CaZn4Si3 (P4/mmm)

The starting structure is a calculated one from the Alexandria database (agm006091801).

How was it computed?
The geometry is from r2SCAN (our DFT code, 500 eV cutoff) under symmetry constraints. Values from PBEsol (VASP), the machine-learned potential PET-OMAD-S and the hybrid HSE06 (our DFT code) follow a separate relaxation.

Computing times, on virtual CPUs of a shared AMD EPYC server
Method | k-points | One run
r2SCAN (our DFT code) | 9×9×5 | 51 s on 1 CPU
r2SCAN (VASP) | 9×9×5 | not given
PBEsol (VASP) | 9×9×5 | not given
SCAN+rVV10 (VASP) | 9×9×5 | not given
r2SCAN (our DFT code, second run) | 9×9×5 | 31 s on 1 CPU
HSE06 (our DFT code) | 9×9×5 | 52 s on 6 CPUs
HSE12s (our DFT code) | 9×9×5 | 52 s on 6 CPUs
PET-OMAD-S | n/a | under 1 s on 1 CPU
One run is the wall time to compute the 8-atom cell from scratch, at fixed geometry with those k-points, plus any analysis of its bands, orbitals and charges, which differs between methods.

HSE06 tends to make a metal's bands too wide and its moments too large, so a GGA is often nearer to measurement. The density of states is a broadened average over interpolated bands, and can be 20% or more from the value at the Fermi level itself.

Where are the atoms?
The crystal is tetragonal, P4/mmm (No. 123), with a = 4.239 Å, c = 7.756 Å. Its sites are Si 1b (0, 0, 1/2), 2h (1/2, 1/2, 0.151); Ca 1a (0, 0, 0); Zn 4i (0, 1/2, 0.320).

What does the calculation predict?
Property | Method and value
Formation energy (eV/atom) | r2SCAN gives −0.167, PBEsol gives −0.163, PET-OMAD-S gives −0.179, HSE06 gives −0.131
Bulk modulus (GPa) | PBEsol gives 80, PET-OMAD-S gives 77, HSE06 gives 74
Density of states within 0.4 eV of E_F (states/eV per atom) | r2SCAN gives 0.18, PBEsol gives 0.21, HSE06 gives 0.15
Shear modulus (GPa) | PBEsol gives 29, PET-OMAD-S gives 32, HSE06 gives 42

What is known of its stability?
At 0 K, LDA in our DFT code finds it unstable, with imaginary vibration at the zone centre (down to 37i cm⁻¹), though HSE06 finds no imaginary vibration at the zone centre.